Relaxed structures: LaCoSb2

Films of LaCoSb2 with (101) faces were cut to different thicknesses. Each has the bulk's composition, and bare surfaces. The in-plane lattice was held at the bulk's, and all atoms relaxed.

The (101) surface of LaCoSb2 (P4/nmm), 4.0 Å film, spin-polarized, relaxed in r2SCAN:
8
Lattice="11.0081 0 0 0 4.4298 0 0 0 16.0175" pbc="T T F"
Sb 9.427 0 6.188
Sb 4.35 0 7.083
Co 9.954 2.215 7.335
La 7.206 2.215 7.856
La 1.153 0 8.161
Co 9.413 0 8.683
Sb 4.008 2.215 8.934
Sb 9.94 2.215 9.829

The (101) surface of LaCoSb2 (P4/nmm), 4.0 Å film, spin-polarized, relaxed in PBEsol:
8
Lattice="10.8491 0 0 0 4.3446 0 0 0 16.0175" pbc="T T F"
Sb 9.187 0 6.217
Sb 4.302 0 7.077
Co 9.782 2.172 7.306
La 7.204 2.172 7.892
La 1.034 0 8.126
Co 9.305 0 8.712
Sb 3.935 2.172 8.94
Sb 9.899 2.172 9.8

The (101) surface of LaCoSb2 (P4/nmm), 8.0 Å film, spin-polarized, relaxed in r2SCAN:
16
Lattice="11.0081 0 0 0 4.4298 0 0 0 19.9987" pbc="T T F"
Sb 9.42 0 6.362
Sb 4.486 0 6.975
Co 10.149 2.215 7.264
La 7.263 2.215 7.845
La 1.263 0 7.998
Sb 3.933 2.215 8.793
Co 9.335 0 9.005
Sb 10.441 2.215 9.712
Sb 7.159 0 10.286
Co 8.264 2.215 10.994
Sb 2.659 0 11.205
La 5.329 2.215 12.001
La 10.337 0 12.154
Co 7.451 0 12.734
Sb 2.105 2.215 13.024
Sb 8.18 2.215 13.637

The (101) surface of LaCoSb2 (P4/nmm), 8.0 Å film, spin-polarized, relaxed in PBEsol:
16
Lattice="10.8491 0 0 0 4.3446 0 0 0 19.9987" pbc="T T F"
Sb 9.202 0 6.454
Sb 4.389 0 7.025
Co 9.866 2.172 7.42
La 7.114 2.172 7.816
La 1.22 0 8.025
Sb 3.83 2.172 8.862
Co 9.221 0 9.015
Sb 10.346 2.172 9.8
Sb 7 0 10.198
Co 8.124 2.172 10.984
Sb 2.666 0 11.137
La 5.276 2.172 11.974
La 10.231 0 12.182
Co 7.479 0 12.579
Sb 2.107 2.172 12.974
Sb 8.143 2.172 13.545

The (101) surface of LaCoSb2 (P4/nmm), 11.9 Å film, spin-polarized, relaxed in r2SCAN:
24
Lattice="11.0081 0 0 0 4.4298 0 0 0 23.9799" pbc="T T F"
Sb 9.395 0 6.316
Sb 4.538 0 6.923
Co 10.127 2.215 7.2
La 1.309 0 7.923
La 7.257 2.215 7.938
Sb 3.936 2.215 8.721
Co 9.393 0 8.941
Sb 10.536 2.215 9.633
Sb 7.27 0 10.403
Co 8.397 2.215 11.005
Sb 2.768 0 11.078
La 5.346 2.215 11.914
La 10.487 0 12.066
Sb 2.057 2.215 12.902
Co 7.436 0 12.975
Sb 8.563 2.215 13.577
Sb 5.297 0 14.347
Co 6.441 2.215 15.039
Sb 0.889 0 15.259
La 8.576 0 16.042
La 3.516 2.215 16.057
Co 5.706 0 16.779
Sb 0.287 2.215 17.057
Sb 6.438 2.215 17.664

The (101) surface of LaCoSb2 (P4/nmm), 11.9 Å film, spin-polarized, relaxed in PBEsol:
24
Lattice="10.8491 0 0 0 4.3446 0 0 0 23.9799" pbc="T T F"
Sb 9.144 0 6.46
Sb 4.436 0 6.993
Co 9.843 2.172 7.387
La 1.223 0 7.954
La 7.113 2.172 7.969
Sb 3.8 2.172 8.805
Co 9.237 0 9.024
Sb 10.395 2.172 9.745
Sb 7.125 0 10.415
Sb 2.734 0 11.041
Co 8.256 2.172 11.045
La 5.212 2.172 11.896
La 10.392 0 12.084
Co 7.349 0 12.935
Sb 2.021 2.172 12.939
Sb 8.479 2.172 13.565
Sb 5.209 0 14.235
Co 6.367 2.172 14.956
Sb 0.956 0 15.175
La 8.492 0 16.011
La 3.532 2.172 16.026
Co 5.762 0 16.593
Sb 0.319 2.172 16.987
Sb 6.461 2.172 17.52
